Computed properties of ScGaAlN3 (Cc)

This crystal was built from InGaAlN3 (Cc; itself made from InGa2N3 by substitution) by replacing In by Sc.

How was it computed?
PBEsol: plane-wave DFT (VASP), gave the structure
SevenNet-0+D3(BJ): machine-learned potential, relaxed for itself
r2SCAN+rVV10: meta-GGA DFT (VASP), at the PBEsol geometry

Computing times, on virtual CPUs of a shared server
Method | k-points | One run
PBEsol (VASP) | 6×6×5 | 3.7 min on 2 CPUs
r2SCAN+rVV10 (VASP) | 6×6×5 | 7.6 min on 4 CPUs
SevenNet-0+D3(BJ) | n/a | under 1 s on 1 CPU
One run is the wall time to compute the 12-atom cell from scratch, at fixed geometry with those k-points, plus any analysis of its bands, orbitals and charges, which differs between methods.

Where are the atoms?
The crystal is monoclinic (Cc). Its primitive cell in fractional coordinates:
a, b, c = 5.693, 5.693, 5.078 Å; α, β, γ = 90.07°, 90.07°, 59.92°
N 0.6617 0.9774 0.1267
N 0.03 0.3243 0.1383
N 0.3243 0.03 0.6383
N 0.9774 0.6617 0.6267
N 0.3183 0.6892 0.103
N 0.6892 0.3183 0.603
Al 0.0059 0.3339 0.5102
Al 0.3339 0.0059 0.0102
Ga 0.6618 0.996 0.5103
Ga 0.996 0.6618 0.0103
Sc 0.3239 0.6776 0.5236
Sc 0.6776 0.3239 0.0236

What is known of its stability?
At 0 K, SevenNet-0+D3(BJ) finds no imaginary vibration in a supercell of 24 atoms.

What does the calculation predict?
Band gap (eV): PBEsol gives 3.11, r2SCAN+rVV10 gives 3.59
Formation energy (eV/atom): PBEsol gives −1.274, SevenNet-0+D3(BJ) gives −1.304
Volume per atom (Å³): PBEsol gives 11.87, SevenNet-0+D3(BJ) gives 11.91
Bulk modulus (GPa): SevenNet-0+D3(BJ) gives 175

In PBEsol the gap is nearly direct; the valence edge is mainly N p; the conduction edge is mainly Sc d. Local-orbital vdW-DF2 in the program SIESTA disagrees on the volume per atom, giving 12.90 Å³.